Monoclinic Ga2Al8P4Sb5As from first principles

Ga2Al8P4Sb5As was built from GaAl4P2As3 (Imm2; itself made from AlAs by substitution) by replacing 83.3% of the As by Sb in an ordered pattern.

Structure relaxed by HSE06 in the program VASP. Relaxed separately: r2SCAN (VASP).

Computing times, on virtual CPUs of a shared Intel Xeon server
Method | k-points | One run
HSE06 (VASP) | 2×2×2 | 5.8 min on 12 CPUs
r2SCAN (VASP) | 4×4×4 | 3.9 min on 4 CPUs
B3LYP (VASP) | 2×2×2 | 7 min on 6 CPUs
One run is the wall time to compute the 20-atom cell from scratch, at fixed geometry with those k-points, plus any analysis of its bands, orbitals and charges, which differs between methods. Semilocal runs correct the energies, forces and stresses of HSE06 (VASP) for a coarse k-mesh, and a single run's time leaves them out.

Spin-orbit coupling is left out of the properties listed below, though the crystal holds Sb. The formation energy's elemental references include orthorhombic P. The HSE06 k-mesh is coarse, which can put its gap about 0.1 eV off.

data_Ga2Al8P4Sb5As
_symmetry_space_group_name_H-M 'C2'
_symmetry_Int_Tables_number 5
_cell_length_a 5.824
_cell_length_b 29.224
_cell_length_c 5.823
_cell_angle_alpha 90
_cell_angle_beta 90.04
_cell_angle_gamma 90
loop_
_atom_site_label
_atom_site_fract_x
_atom_site_fract_y
_atom_site_fract_z
Al1 0.2504 0.2544 0.2474
Al2 0.2468 0.3427 0.7461
Al3 0.2645 0.4533 0.2352
Al4 0.2521 0.144 0.7471
P1 0 0.2977 0.5
P2 0 0.7994 0
P3 0 0.1 0.5
P4 0 0.6002 0
Ga1 0.2426 0.0555 0.2423
Sb1 0 0.8981 0.5
Sb2 0 0.398 0
Sb3 0 0.5034 0.5
As1 0 0.0053 0
Sb4 0 0.6998 0.5
Sb5 0 0.1985 0

Method | Band gap (eV) | Formation energy (eV/atom) | Volume per atom (Å³) | Harmonic-mean electron mass (m_e)
HSE06 | 1.41 | −0.399 | 24.78 | n/a
r2SCAN | 1.09 | −0.387 | 24.90 | 0.237

In HSE06 the gap is direct in this ordered cell; the valence edge is mainly Sb p. The hybrid B3LYP in the program VASP disagrees on the band gap, giving 1.90 eV. PBEsol in the program VASP disagrees on the formation energy, giving −0.243 eV/atom.

Its HSE06 energy of mixing from GaAl4P2As3 and GaAl4P2Sb3 in the Imm2 structure is +11 meV/atom.